Relaxed structures: WMo3SeTe7

One point defect at a time was put into WMo3SeTe7: Mo vacancy (site 2 of 3); W-on-Mo antisite (site 3 of 3); Te vacancy (site 7 of 7). The perfect cell has 36 atoms. Its lattice was held, and the atoms relaxed.

A neutral W-on-Mo antisite (site 3 of 3) in WMo3SeTe7 (P3m1), 36-atom cell, relaxed in r2SCAN+rVV10:
{"group": "P31m", "cell": {"a": 6.08, "c": 28.107}, "sites": [["Mo", "1a", 0, 0, 0.8761], ["Mo", "2b", "1/3", "2/3", 0.3687], ["Mo", "2b", "1/3", "2/3", 0.8761], ["Mo", "3c", 0, 0.6666, 0.6227], ["Se", "3c", 0, 0.6681, 0.3124], ["Te", "1a", 0, 0, 0.0653], ["Te", "1a", 0, 0, 0.1941], ["Te", "1a", 0, 0, 0.5585], ["Te", "1a", 0, 0, 0.687], ["Te", "2b", "1/3", "2/3", 0.0653], ["Te", "2b", "1/3", "2/3", 0.1941], ["Te", "2b", "1/3", "2/3", 0.5585], ["Te", "2b", "1/3", "2/3", 0.687], ["Te", "3c", 0, 0.6667, 0.9405], ["Te", "3c", 0, 0.6667, 0.8119], ["Te", "3c", 0, 0.6669, 0.4332], ["W", "1a", 0, 0, 0.3681], ["W", "3c", 0, 0.6666, 0.1297]]}

A neutral W-on-Mo antisite (site 3 of 3) in WMo3SeTe7 (P3m1), 36-atom cell, relaxed in rVV10:
{"group": "P31m", "cell": {"a": 6.178, "c": 28.196}, "sites": [["Mo", "1a", 0, 0, 0.1238], ["Mo", "2b", "1/3", "2/3", 0.1238], ["Mo", "2b", "1/3", "2/3", 0.6314], ["Mo", "3c", 0, 0.6666, 0.3773], ["Se", "3c", 0, 0.6679, 0.6885], ["Te", "1a", 0, 0, 0.3121], ["Te", "1a", 0, 0, 0.4424], ["Te", "1a", 0, 0, 0.8048], ["Te", "1a", 0, 0, 0.9355], ["Te", "2b", "1/3", "2/3", 0.3121], ["Te", "2b", "1/3", "2/3", 0.4424], ["Te", "2b", "1/3", "2/3", 0.8048], ["Te", "2b", "1/3", "2/3", 0.9355], ["Te", "3c", 0, 0.6667, 0.1889], ["Te", "3c", 0, 0.6667, 0.0587], ["Te", "3c", 0, 0.6669, 0.566], ["W", "1a", 0, 0, 0.6322], ["W", "3c", 0, 0.6666, 0.8702]]}

A neutral Te vacancy (site 7 of 7) in WMo3SeTe7 (P3m1), 36-atom cell, relaxed in r2SCAN+rVV10:
{"group": "P31m", "cell": {"a": 6.08, "c": 28.107}, "sites": [["Mo", "1a", 0, 0, 0.3682], ["Mo", "1a", 0, 0, 0.877], ["Mo", "2b", "1/3", "2/3", 0.3684], ["Mo", "2b", "1/3", "2/3", 0.8773], ["Mo", "3c", 0, 0.6667, 0.6232], ["Se", "3c", 0, 0.6659, 0.3122], ["Te", "1a", 0, 0, 0.1997], ["Te", "1a", 0, 0, 0.559], ["Te", "1a", 0, 0, 0.6876], ["Te", "2b", "1/3", "2/3", 0.0654], ["Te", "2b", "1/3", "2/3", 0.1879], ["Te", "2b", "1/3", "2/3", 0.559], ["Te", "2b", "1/3", "2/3", 0.6876], ["Te", "3c", 0, 0.6662, 0.813], ["Te", "3c", 0, 0.6669, 0.4331], ["Te", "3c", 0, 0.6677, 0.9415], ["W", "3c", 0, 0.7098, 0.1278]]}

A neutral Te vacancy (site 7 of 7) in WMo3SeTe7 (P3m1), 36-atom cell, relaxed in rVV10:
{"group": "P31m", "cell": {"a": 6.178, "c": 28.196}, "sites": [["Mo", "1a", 0, 0, 0.1228], ["Mo", "1a", 0, 0, 0.632], ["Mo", "2b", "1/3", "2/3", 0.1224], ["Mo", "2b", "1/3", "2/3", 0.6318], ["Mo", "3c", 0, 0.6667, 0.3768], ["Se", "3c", 0, 0.6657, 0.6888], ["Te", "1a", 0, 0, 0.3115], ["Te", "1a", 0, 0, 0.4419], ["Te", "1a", 0, 0, 0.7987], ["Te", "2b", "1/3", "2/3", 0.3116], ["Te", "2b", "1/3", "2/3", 0.4419], ["Te", "2b", "1/3", "2/3", 0.8118], ["Te", "2b", "1/3", "2/3", 0.9356], ["Te", "3c", 0, 0.6662, 0.1876], ["Te", "3c", 0, 0.6669, 0.5662], ["Te", "3c", 0, 0.6678, 0.0573], ["W", "3c", 0, 0.713, 0.8725]]}
